Magnetic moments of Sr5Fe2WO10 (I4/mmm)

The starting structure is that of Sr5Ni2BiO10 (I4/mmm), with Ni replaced by Fe, and Bi replaced by W.

Method
VASP relaxed the atoms and the lattice in PBE+U, with PBE PAW potentials (O, Fe_pv, Sr_sv, W_sv), a 520 eV cutoff, Gaussian smearing of 0.05 eV, U = 5.3 eV on Fe d, U = 6.2 eV on W d and 4×4×4 k-points along the computed cell's own vectors. r2SCAN was run once at that geometry, with no U, from the same starting spins. The spins are collinear and spin–orbit coupling is left out, so no moment has an orbital part. An atom's moment is the part within a sphere round it, so the atoms' moments needn't add up to the cell's. In a test, such moments on V to Ni lay typically 0.2 to 0.4 μB from measured ordered moments. In a test, a search of spin orders like the one below ended with antiparallel spins for three in four known antiferromagnets, and with parallel ones for seven in eight ferromagnets.

Computing times, on virtual CPUs of a shared Intel Xeon server
Method | k-points | Work | Runs | Total CPU time
PBE+U (VASP) | 4×4×4 | 1 cell of 18 atoms, relaxed | 7 | 2.6 h
r2SCAN (VASP) | 4×4×4 | 1 cell of 18 atoms, fixed geometry | 1 | 31 min
A total includes any relaxation, mostly from another method's geometry, and further runs for band edges, spin states, other properties or references, whose cells and meshes can differ.

A machine-learned potential finds that the relaxed structure, once disturbed, distorts and gains about 108 meV per atom or more. In a metal, r2SCAN tends to overstate moments. The PBE+U formation energy is against the pure elements, each relaxed by the same method but with no U on Fe or W. It includes the fitted corrections of Wang et al. (2021) that the Materials Project uses: −0.687 eV for each O, −2.256 eV for each Fe and −4.438 eV for each W. In a test on known compounds, such values lay typically 0.05 eV per atom from measured enthalpies, and over 0.18 in one case of ten. It doesn't show whether the crystal is stable against other compounds.

Structure
The crystal is tetragonal (I4/mmm). Its 18-atom cell in fractional coordinates:
a, b, c = 5.37, 5.37, 9.943 Å; α, β, γ = 105.67°, 74.33°, 90°
O 0.5 0 0.5
O 0 0.5 0.5
O 0.5 0.5 0.5
O 0 0 0.5
O 0.8702 0.1298 0.2597
O 0.1298 0.8702 0.7403
O 0.3968 0.6032 0.2064
O 0.6032 0.3968 0.7936
O 0 0.5 0
O 0.5 0 0
Fe 0.2355 0.7645 0.5291
Fe 0.7645 0.2355 0.4709
Sr 0 0 0
Sr 0.3523 0.1477 0.2954
Sr 0.8523 0.6477 0.2954
Sr 0.6477 0.8523 0.7046
Sr 0.1477 0.3523 0.7046
W 0.5 0.5 0

Spin moments in μB, in the same order of atoms:
PBE+U: 0.00 0.00 0.00 0.00 −0.13 0.13 0.00 0.00 0.00 0.00 4.12 −4.12 0.00 0.00 0.00 0.00 0.00 0.00
r2SCAN: 0.00 0.00 0.00 0.00 0.18 −0.18 0.00 0.00 0.00 0.00 −3.84 3.84 0.00 0.00 0.00 0.00 0.00 0.01

Results
Property | Method and value
Net spin moment of the 18-atom cell | PBE+U gives 0.00 μB, r2SCAN gives 0.01 μB
Formation energy | PBE+U gives −2.448 eV/atom
Volume | PBE+U gives 14.72 Å³ per atom

In PBE+U the state given has antiparallel spins that cancel, and no gap or one of under 0.1 eV. Its spins started with sizes of 5 μB on Fe. The crystal was first relaxed from a start with parallel spins, and one other pattern of signs was then tried at that geometry. That lay 159 meV per atom of Fe below the first state, so it was relaxed in its turn and is the one given. The first had parallel spins, with a net moment of 9.87 μB for this cell. An order that wasn't tried may lie lower. The relaxation kept the symmetry of the atoms and their starting spins. Any distortions of under 0.02 Å were then averaged out.